Relaxed structures: InNiO3

Films of InNiO3 were cut with (001) or (100) faces. Each has the bulk's composition, and bare surfaces. Indices refer to the conventional cell of the ordered crystal (Pnma). The in-plane lattice was held at the bulk's, and all atoms relaxed.

InNiO3 (Pnma), spin-polarized, relaxed in PBEsol (doubtful):
{"group": "Pnma", "cell": {"a": 5.277, "b": 7.448, "c": 5.075}, "sites": [["In", "4c", 0.0625, 0.25, 0.4778], ["Ni", "4a", 0, 0, 0], ["O", "4c", 0.0483, 0.75, 0.118], ["O", "8d", 0.2026, 0.5638, 0.6995]]}

InNiO3 (Pnma), spin-polarized, relaxed in r2SCAN+rVV10:
{"group": "Pnma", "cell": {"a": 5.291, "b": 7.426, "c": 5.069}, "sites": [["In", "4c", 0.0648, 0.25, 0.4781], ["Ni", "4a", 0, 0, 0], ["O", "4c", 0.0492, 0.75, 0.1197], ["O", "8d", 0.1989, 0.5635, 0.6969]]}

The (001) surface of InNiO3 (Pnma), 10.2 Å film, spin-polarized, relaxed in r2SCAN:
40
Lattice="5.3004 0 0 0 7.4706 0 0 0 22.6369" pbc="T T F"
O 1.74 0.186 6.668
O 1.74 3.549 6.668
O 0.266 5.603 6.987
In 2.742 1.868 7.413
Ni 0.097 3.792 7.539
In 2.359 5.603 7.454
Ni 0.097 7.414 7.539
O 4.917 1.868 7.813
O 3.753 4.229 8.444
O 3.753 6.977 8.444
O 1.023 4.136 9.209
O 1.023 7.07 9.209
O 2.339 1.868 9.48
In 4.942 5.603 9.938
Ni 2.643 0 10.062
In 0.266 1.868 10.054
Ni 2.643 3.736 10.062
O 2.907 5.603 10.644
O 4.226 0.485 10.995
O 4.226 3.251 10.995
O 1.576 0.485 11.642
O 1.576 3.251 11.642
O 0.257 5.603 11.993
Ni 5.293 0 12.575
In 2.917 1.868 12.583
Ni 5.293 3.736 12.575
In 2.291 5.603 12.699
O 4.989 1.868 13.157
O 3.673 4.136 13.428
O 3.673 7.07 13.428
O 1.103 4.229 14.193
O 1.103 6.977 14.193
O 2.266 1.868 14.824
Ni 2.748 3.792 15.098
Ni 2.748 7.414 15.098
In 0.092 1.868 15.224
In 5.01 5.603 15.183
O 2.916 5.603 15.65
O 4.391 0.186 15.969
O 4.391 3.549 15.969

The (001) surface of InNiO3 (Pnma), 10.2 Å film, spin-polarized, relaxed in PBEsol (doubtful):
40
Lattice="5.2763 0 0 0 7.4481 0 0 0 22.6369" pbc="T T F"
O 1.702 0.172 6.664
O 1.702 3.553 6.664
O 0.212 5.586 7.016
In 2.704 1.862 7.412
In 2.332 5.586 7.456
Ni 0.07 3.78 7.558
Ni 0.07 7.393 7.558
O 4.887 1.862 7.817
O 3.719 4.215 8.484
O 3.719 6.957 8.484
O 1.039 4.105 9.207
O 1.039 7.067 9.207
O 2.379 1.862 9.501
In 4.937 5.586 9.931
In 0.286 1.862 10.039
Ni 2.655 3.73 10.078
Ni 2.655 7.442 10.078
O 2.895 5.586 10.646
O 4.242 0.482 11.029
O 4.242 3.242 11.029
O 1.604 0.482 11.608
O 1.604 3.242 11.608
O 0.257 5.586 11.99
In 2.925 1.862 12.598
Ni 0.017 3.73 12.559
Ni 0.017 7.442 12.559
In 2.299 5.586 12.706
O 5.017 1.862 13.136
O 3.677 4.105 13.43
O 3.677 7.067 13.43
O 1.081 4.215 14.153
O 1.081 6.957 14.153
O 2.249 1.862 14.82
Ni 2.708 3.78 15.079
Ni 2.708 7.393 15.079
In 0.066 1.862 15.225
In 4.97 5.586 15.181
O 2.85 5.586 15.621
O 4.34 0.172 15.972
O 4.34 3.553 15.972

The (001) surface of InNiO3 (Pnma), 10.2 Å film, spin-polarized, relaxed in r2SCAN+rVV10:
40
Lattice="5.291 0 0 0 7.4261 0 0 0 22.6369" pbc="T T F"
O 1.74 0.183 6.67
O 1.74 3.531 6.67
O 0.254 5.57 6.988
In 2.744 1.857 7.423
Ni 0.095 3.768 7.541
In 2.355 5.57 7.454
Ni 0.095 7.371 7.541
O 4.915 1.857 7.82
O 3.744 4.197 8.449
O 3.744 6.942 8.449
O 1.019 4.107 9.212
O 1.019 7.033 9.212
O 2.342 1.857 9.486
In 4.931 5.57 9.942
Ni 2.639 -0.001 10.064
In 0.268 1.857 10.054
Ni 2.639 3.714 10.064
O 2.898 5.57 10.643
O 4.22 0.477 10.994
O 4.22 3.237 10.994
O 1.574 0.477 11.643
O 1.574 3.237 11.643
O 0.253 5.57 11.994
Ni 5.284 -0.001 12.573
In 2.913 1.857 12.583
Ni 5.284 3.714 12.573
In 2.286 5.57 12.695
O 4.987 1.857 13.151
O 3.664 4.107 13.425
O 3.664 7.033 13.425
O 1.099 4.197 14.188
O 1.099 6.942 14.188
O 2.27 1.857 14.817
Ni 2.74 3.768 15.096
Ni 2.74 7.371 15.096
In 0.098 1.857 15.214
In 5.001 5.57 15.183
O 2.9 5.57 15.649
O 4.385 0.183 15.967
O 4.385 3.531 15.967

The (100) surface of InNiO3 (Pnma), 10.6 Å film, spin-polarized, relaxed in r2SCAN:
40
Lattice="7.4706 0 0 0 5.078 0 0 0 23.0527" pbc="T T F"
O 3.896 4.235 6.682
O 7.31 4.235 6.682
O 5.603 2.044 7.247
In 1.868 4.971 7.399
Ni 3.808 2.622 7.596
Ni 7.397 2.622 7.596
O 1.868 2.925 7.706
In 5.603 5.045 7.687
O 0.452 1.017 8.594
O 3.283 1.017 8.594
O 4.169 3.508 9.262
O 7.036 3.508 9.262
In 1.868 2.386 9.835
O 5.603 0.58 9.874
Ni 3.763 5.065 10.196
Ni 7.443 5.065 10.196
O 1.868 4.448 10.411
In 5.603 2.61 10.574
O 0.473 1.517 11.238
O 3.262 1.517 11.238
O 4.209 4.056 11.815
O 6.997 4.056 11.815
In 1.868 0.071 12.478
O 5.603 1.909 12.642
Ni 0.027 2.526 12.857
Ni 3.708 2.526 12.857
O 1.868 3.119 13.179
In 5.603 4.925 13.218
O 0.434 0.969 13.791
O 3.301 0.969 13.791
O 4.188 3.556 14.459
O 7.018 3.556 14.459
O 5.603 0.386 15.347
In 1.868 2.506 15.366
Ni 0.073 0.083 15.457
Ni 3.662 0.083 15.457
In 5.603 2.432 15.654
O 1.868 4.583 15.806
O 0.16 1.696 16.37
O 3.575 1.696 16.37

The (100) surface of InNiO3 (Pnma), 10.6 Å film, spin-polarized, relaxed in PBEsol (doubtful):
40
Lattice="7.4481 0 0 0 5.0757 0 0 0 23.0527" pbc="T T F"
O 3.89 4.177 6.694
O 7.282 4.177 6.694
O 5.586 2.013 7.252
In 1.862 4.954 7.431
Ni 3.806 2.589 7.617
Ni 7.366 2.589 7.617
O 1.862 2.902 7.731
In 5.586 5.003 7.715
O 0.439 1.012 8.624
O 3.286 1.012 8.624
O 4.159 3.534 9.255
O 7.013 3.534 9.255
O 5.586 0.593 9.894
In 1.862 2.413 9.854
Ni 3.763 0.01 10.207
Ni 7.409 0.01 10.207
O 1.862 4.497 10.396
In 5.586 2.627 10.579
O 0.47 1.555 11.266
O 3.254 1.555 11.266
O 4.194 4.093 11.787
O 6.978 4.093 11.787
In 1.862 0.09 12.474
O 5.586 1.959 12.657
Ni 0.039 2.548 12.845
Ni 3.685 2.548 12.845
O 1.862 3.131 13.159
In 5.586 4.95 13.199
O 0.435 0.996 13.798
O 3.289 0.996 13.798
O 4.163 3.55 14.429
O 7.01 3.55 14.429
O 5.586 0.364 15.321
In 1.862 2.465 15.337
Ni 0.082 0.051 15.436
Ni 3.642 0.051 15.436
In 5.586 2.416 15.622
O 1.862 4.551 15.801
O 0.166 1.639 16.359
O 3.558 1.639 16.359

The (100) surface of InNiO3 (Pnma), 10.6 Å film, spin-polarized, relaxed in r2SCAN+rVV10:
40
Lattice="7.4261 0 0 0 5.0688 0 0 0 23.0527" pbc="T T F"
O 3.874 4.226 6.681
O 7.265 4.226 6.681
O 5.57 2.038 7.248
In 1.857 4.965 7.396
Ni 3.785 2.615 7.594
Ni 7.354 2.615 7.594
O 1.857 2.92 7.711
In 5.57 5.033 7.703
O 0.442 1.015 8.59
O 3.271 1.015 8.59
O 4.142 3.499 9.263
O 6.998 3.499 9.263
In 1.857 2.386 9.836
O 5.57 0.577 9.88
Ni 3.739 5.056 10.196
Ni 7.4 5.056 10.196
O 1.857 4.445 10.408
In 5.57 2.604 10.578
O 0.463 1.517 11.234
O 3.25 1.517 11.234
O 4.176 4.052 11.819
O 6.963 4.052 11.819
In 1.857 0.069 12.475
O 5.57 1.911 12.644
Ni 0.026 2.522 12.857
Ni 3.687 2.522 12.857
O 1.857 3.112 13.173
In 5.57 4.92 13.217
O 0.429 0.965 13.79
O 3.285 0.965 13.79
O 4.155 3.549 14.463
O 6.984 3.549 14.463
O 5.57 0.386 15.341
In 1.857 2.499 15.349
Ni 0.072 0.08 15.459
Ni 3.641 0.08 15.459
In 5.57 2.431 15.657
O 1.857 4.572 15.805
O 0.161 1.691 16.372
O 3.552 1.691 16.372
